Relaxed structures: InAlN2

Biaxial strain was applied to InAlN2 in the (010) plane. Positive strain is tensile. Indices refer to the conventional cell of the ordered crystal (Pmc21). The atoms and the rest of the lattice relaxed, so that the only stress is the imposed one.

InAlN2 (Pmc21), relaxed in r2SCAN-L (VASP):
{"group": "Pmc2_1", "cell": {"a": 3.294, "b": 5.784, "c": 5.385}, "sites": [["Al", "2b", 0.5, 0.1605, 0.4984], ["In", "2a", 0, 0.3237, 0.9994], ["N", "2a", 0, 0.3098, 0.5926], ["N", "2b", 0.5, 0.1325, 0.1496]]}

InAlN2 (Pmc21), -0.8% biaxial strain in the (010) plane, relaxed in r2SCAN (VASP):
{"group": "Pmc2_1", "cell": {"a": 3.268, "b": 5.808, "c": 5.331}, "sites": [["Al", "2b", 0.5, 0.1602, 0.4986], ["In", "2a", 0, 0.3247, 0.001], ["N", "2a", 0, 0.3116, 0.5926], ["N", "2b", 0.5, 0.1325, 0.1478]]}

InAlN2 (Pmc21), -0.8% biaxial strain in the (010) plane, relaxed in PBEsol (Quantum ESPRESSO):
{"group": "Pmc2_1", "cell": {"a": 3.269, "b": 5.798, "c": 5.335}, "sites": [["Al", "2b", 0.5, 0.161, 0.4988], ["In", "2a", 0, 0.3249, 0.0002], ["N", "2a", 0, 0.3124, 0.5937], ["N", "2b", 0.5, 0.1336, 0.1472]]}

InAlN2 (Pmc21), -0.8% biaxial strain in the (010) plane, relaxed in r2SCAN-L (VASP):
{"group": "Pmc2_1", "cell": {"a": 3.268, "b": 5.819, "c": 5.342}, "sites": [["Al", "2b", 0.5, 0.1602, 0.4987], ["In", "2a", 0, 0.3246, 0.0004], ["N", "2a", 0, 0.3111, 0.5921], ["N", "2b", 0.5, 0.1313, 0.1488]]}

InAlN2 (Pmc21), -1.6% biaxial strain in the (010) plane, relaxed in r2SCAN (VASP):
{"group": "Pmc2_1", "cell": {"a": 3.241, "b": 5.843, "c": 5.288}, "sites": [["Al", "2b", 0.5, 0.1599, 0.4989], ["In", "2a", 0, 0.3257, 0.0022], ["N", "2a", 0, 0.3129, 0.592], ["N", "2b", 0.5, 0.1312, 0.1469]]}

InAlN2 (Pmc21), -1.6% biaxial strain in the (010) plane, relaxed in PBEsol (Quantum ESPRESSO):
{"group": "Pmc2_1", "cell": {"a": 3.242, "b": 5.836, "c": 5.292}, "sites": [["Al", "2b", 0.5, 0.1606, 0.4992], ["In", "2a", 0, 0.3259, 0.0015], ["N", "2a", 0, 0.3137, 0.593], ["N", "2b", 0.5, 0.1323, 0.1463]]}

InAlN2 (Pmc21), -1.6% biaxial strain in the (010) plane, relaxed in r2SCAN-L (VASP):
{"group": "Pmc2_1", "cell": {"a": 3.242, "b": 5.852, "c": 5.299}, "sites": [["Al", "2b", 0.5, 0.1596, 0.4989], ["In", "2a", 0, 0.3255, 0.0016], ["N", "2a", 0, 0.3121, 0.5915], ["N", "2b", 0.5, 0.1302, 0.1479]]}

InAlN2 (Pmc21), -2.4% biaxial strain in the (010) plane, relaxed in r2SCAN (VASP):
{"group": "Pmc2_1", "cell": {"a": 3.215, "b": 5.881, "c": 5.245}, "sites": [["Al", "2b", 0.5, 0.1595, 0.4993], ["In", "2a", 0, 0.3267, 0.0035], ["N", "2a", 0, 0.3141, 0.5913], ["N", "2b", 0.5, 0.1299, 0.1459]]}

InAlN2 (Pmc21), -2.4% biaxial strain in the (010) plane, relaxed in PBEsol (Quantum ESPRESSO):
{"group": "Pmc2_1", "cell": {"a": 3.216, "b": 5.874, "c": 5.249}, "sites": [["Al", "2b", 0.5, 0.1602, 0.4996], ["In", "2a", 0, 0.3269, 0.0028], ["N", "2a", 0, 0.3149, 0.5923], ["N", "2b", 0.5, 0.131, 0.1453]]}

InAlN2 (Pmc21), -2.4% biaxial strain in the (010) plane, relaxed in r2SCAN-L (VASP):
{"group": "Pmc2_1", "cell": {"a": 3.215, "b": 5.889, "c": 5.256}, "sites": [["Al", "2b", 0.5, 0.1593, 0.4992], ["In", "2a", 0, 0.3266, 0.0031], ["N", "2a", 0, 0.3133, 0.5909], ["N", "2b", 0.5, 0.1289, 0.1469]]}

InAlN2 (Pmc21), -2.4% biaxial strain in the (010) plane, other dimensions held, relaxed in r2SCAN (VASP):
{"group": "Pmc2_1", "cell": {"a": 3.215, "b": 5.773, "c": 5.245}, "sites": [["Al", "2b", 0.5, 0.1607, 0.4992], ["In", "2a", 0, 0.3251, 0.0015], ["N", "2a", 0, 0.3133, 0.5917], ["N", "2b", 0.5, 0.1309, 0.1476]]}

InAlN2 (Pmc21), -2.4% biaxial strain in the (010) plane, other dimensions held, relaxed in PBEsol (Quantum ESPRESSO):
{"group": "Pmc2_1", "cell": {"a": 3.216, "b": 5.762, "c": 5.249}, "sites": [["Al", "2b", 0.5, 0.1615, 0.4995], ["In", "2a", 0, 0.3252, 0.0008], ["N", "2a", 0, 0.3141, 0.5927], ["N", "2b", 0.5, 0.132, 0.147]]}

InAlN2 (Pmc21), -2.4% biaxial strain in the (010) plane, other dimensions held, relaxed in r2SCAN-L (VASP):
{"group": "Pmc2_1", "cell": {"a": 3.215, "b": 5.784, "c": 5.256}, "sites": [["Al", "2b", 0.5, 0.1606, 0.4991], ["In", "2a", 0, 0.3252, 0.0013], ["N", "2a", 0, 0.3126, 0.5913], ["N", "2b", 0.5, 0.1299, 0.1484]]}
